CoSb2MnO6 (C2/c)

The starting structure is that of BiMnO3 (C2/c), with the Mn on one of its sites replaced by Co, and Bi replaced by Sb.

VASP relaxed the atoms and the lattice in PBE+U, with PBE PAW potentials (O, Mn_pv, Co, Sb), a 520 eV cutoff, Gaussian smearing of 0.05 eV, U = 3.9 eV on Mn d, U = 3.32 eV on Co d and 4×4×3 k-points along the computed cell's own vectors. r2SCAN was run once at that geometry, with no U, from the same starting spins. The spins are collinear and spin–orbit coupling is left out, so no moment has an orbital part. An atom's moment is the part within a sphere round it, so the atoms' moments needn't add up to the cell's. In a test, such moments on V to Ni lay typically 0.2 to 0.4 μB from measured ordered moments. In a test, a search of spin orders like the one below ended with antiparallel spins for three in four known antiferromagnets, and with parallel ones for seven in eight ferromagnets.

Computing times, on virtual CPUs of a shared Intel Xeon server
Method | k-points | Work | Runs | Total CPU time
PBE+U (VASP) | 4×4×3 | 1 cell of 20 atoms, relaxed | 12 | 8.8 h
r2SCAN (VASP) | 4×4×3 | 1 cell of 20 atoms, fixed geometry | 1 | 63 min
A total includes any relaxation, mostly from another method's geometry, and further runs for band edges, spin states, other properties or references, whose cells and meshes can differ.

The atoms moved far, or the cell changed much in shape, as it relaxed. So its bonds may not be those of the starting structure. The PBE+U formation energy is against the pure elements, each relaxed by the same method but with no U on Mn or Co. It includes the fitted corrections of Wang et al. (2021) that the Materials Project uses: −0.687 eV for each O, −1.668 eV for each Mn and −1.638 eV for each Co. In a test on known compounds, such values lay typically 0.05 eV per atom from measured enthalpies, and over 0.18 in one case of ten. It doesn't show whether the crystal is stable against other compounds.

The crystal is monoclinic (C2/c). Its 20-atom cell in extended XYZ format, in Å:
20
Lattice="4.7594 -3.1348 0.4115 4.7594 3.1348 0.4115 -2.699 0 8.8643" pbc="T T T"
O 1.433 -1.845 8.221
O 4.037 -1.845 5.899
O 5.386 1.845 1.466
O 2.783 1.845 3.789
O 2.842 -0.067 1.423
O 5.328 -0.067 3.832
O 3.978 0.067 8.264
O 1.492 0.067 5.856
O 0.433 0.297 3.33
O 7.737 0.297 1.925
O 6.387 -0.297 6.357
O -0.917 -0.297 7.762
Mn 2.38 -1.567 0.206
Mn 1.03 1.567 4.638
Co 2.735 -0.858 7.06
Co 4.085 0.858 2.628
Sb 7.256 0.72 3.84
Sb 0.914 0.72 1.415
Sb -0.436 -0.72 5.847
Sb 5.906 -0.72 8.272

Spin moments in μB, in the same order of atoms:
PBE+U: −0.02 −0.02 −0.02 −0.02 0.00 0.00 0.00 0.00 −0.03 −0.03 −0.03 −0.03 3.26 3.26 2.65 2.65 0.02 0.02 0.02 0.02
r2SCAN: 0.03 0.03 0.03 0.03 0.05 0.05 0.05 0.05 0.01 0.01 0.01 0.01 2.99 2.99 2.61 2.61 0.02 0.02 0.02 0.02

Property | Method and value
Net spin moment of the 20-atom cell | PBE+U gives 12.00 μB, r2SCAN gives 12.01 μB
Formation energy | PBE+U gives −1.621 eV/atom
Volume | PBE+U gives 13.57 Å³ per atom

In PBE+U the state given has parallel spins, and a gap at the computed k-points. Its spins started with sizes of 5 μB on Mn and 0.6 μB on Co. The crystal was first relaxed from a start with parallel spins, and two other patterns of signs were then tried at that geometry. The first state is the one given. The nearest other had antiparallel spins that don't cancel, with a net moment of 6.00 μB for this cell, and lay 21 meV per atom of Co or Mn above it. An order that wasn't tried may lie lower. The relaxation kept the symmetry of the atoms and their starting spins. Any distortions of under 0.02 Å were then averaged out.